Relaxed structures: KFe2BiAs

Biaxial strain was applied to KFe2BiAs in the (100) plane. Positive strain is tensile. Indices refer to the conventional cell of the ordered crystal (I4mm). The atoms and the rest of the lattice relaxed, so that the only stress is the imposed one.

KFe2BiAs (I4mm), spin-polarized, relaxed in WC (SIESTA):
{"group": "I4mm", "cell": {"a": 3.538, "c": 17.002}, "sites": [["As", "2a", 0, 0, 0.6422], ["Bi", "2a", 0, 0, 0.3602], ["Fe", "4b", 0, 0.5, 0.2377], ["K", "2a", 0, 0, 0.0223]]}

KFe2BiAs (I4mm), +0.75% biaxial strain in the (100) plane, spin-polarized, relaxed in PBEsol (VASP):
{"group": "Imm2", "cell": {"a": 3.502, "b": 3.594, "c": 16.887}, "sites": [["As", "2b", 0, 0.5, 0.6446], ["Bi", "2b", 0, 0.5, 0.3569], ["Fe", "2a", 0, 0, 0.2389], ["Fe", "2a", 0, 0, 0.7367], ["K", "2b", 0, 0.5, 0.0228]]}

KFe2BiAs (I4mm), +0.75% biaxial strain in the (100) plane, spin-polarized, relaxed in WC (SIESTA):
{"group": "Imm2", "cell": {"a": 3.49, "b": 3.564, "c": 17.13}, "sites": [["As", "2b", 0, 0.5, 0.6425], ["Bi", "2b", 0, 0.5, 0.3599], ["Fe", "2a", 0, 0, 0.2385], ["Fe", "2a", 0, 0, 0.7369], ["K", "2b", 0, 0.5, 0.0222]]}

KFe2BiAs (I4mm), +1.5% biaxial strain in the (100) plane, spin-polarized, relaxed in PBEsol (VASP):
{"group": "Imm2", "cell": {"a": 3.453, "b": 3.621, "c": 17.012}, "sites": [["As", "2b", 0, 0.5, 0.6448], ["Bi", "2b", 0, 0.5, 0.3567], ["Fe", "2a", 0, 0, 0.2398], ["Fe", "2a", 0, 0, 0.7358], ["K", "2b", 0, 0.5, 0.0228]]}

KFe2BiAs (I4mm), +1.5% biaxial strain in the (100) plane, spin-polarized, relaxed in WC (SIESTA):
{"group": "Imm2", "cell": {"a": 3.447, "b": 3.591, "c": 17.258}, "sites": [["As", "2a", 0, 0, 0.6429], ["Bi", "2a", 0, 0, 0.3594], ["Fe", "2b", 0, 0.5, 0.2393], ["Fe", "2b", 0, 0.5, 0.7361], ["K", "2a", 0, 0, 0.0223]]}

KFe2BiAs (I4mm), +2.25% biaxial strain in the (100) plane, spin-polarized, relaxed in PBEsol (VASP):
{"group": "Imm2", "cell": {"a": 3.417, "b": 3.647, "c": 17.138}, "sites": [["As", "2b", 0, 0.5, 0.6452], ["Bi", "2b", 0, 0.5, 0.3562], ["Fe", "2a", 0, 0, 0.2404], ["Fe", "2a", 0, 0, 0.7352], ["K", "2b", 0, 0.5, 0.023]]}

KFe2BiAs (I4mm), +2.25% biaxial strain in the (100) plane, spin-polarized, relaxed in WC (SIESTA):
{"group": "Imm2", "cell": {"a": 3.407, "b": 3.617, "c": 17.385}, "sites": [["As", "2a", 0, 0, 0.6433], ["Bi", "2a", 0, 0, 0.3588], ["Fe", "2b", 0, 0.5, 0.2401], ["Fe", "2b", 0, 0.5, 0.7353], ["K", "2a", 0, 0, 0.0225]]}

KFe2BiAs (I4mm), +2.25% biaxial strain in the (100) plane, other dimensions held, spin-polarized, relaxed in PBEsol (VASP):
{"group": "Imm2", "cell": {"a": 3.567, "b": 3.647, "c": 17.138}, "sites": [["As", "2b", 0, 0.5, 0.6467], ["Bi", "2b", 0, 0.5, 0.3534], ["Fe", "2a", 0, 0, 0.2381], ["Fe", "2a", 0, 0, 0.7362], ["K", "2b", 0, 0.5, 0.0256]]}

KFe2BiAs (I4mm), +2.25% biaxial strain in the (100) plane, other dimensions held, spin-polarized, relaxed in WC (SIESTA):
{"group": "Imm2", "cell": {"a": 3.538, "b": 3.617, "c": 17.385}, "sites": [["As", "2a", 0, 0, 0.6443], ["Bi", "2a", 0, 0, 0.3568], ["Fe", "2b", 0, 0.5, 0.2381], ["Fe", "2b", 0, 0.5, 0.7364], ["K", "2a", 0, 0, 0.0243]]}
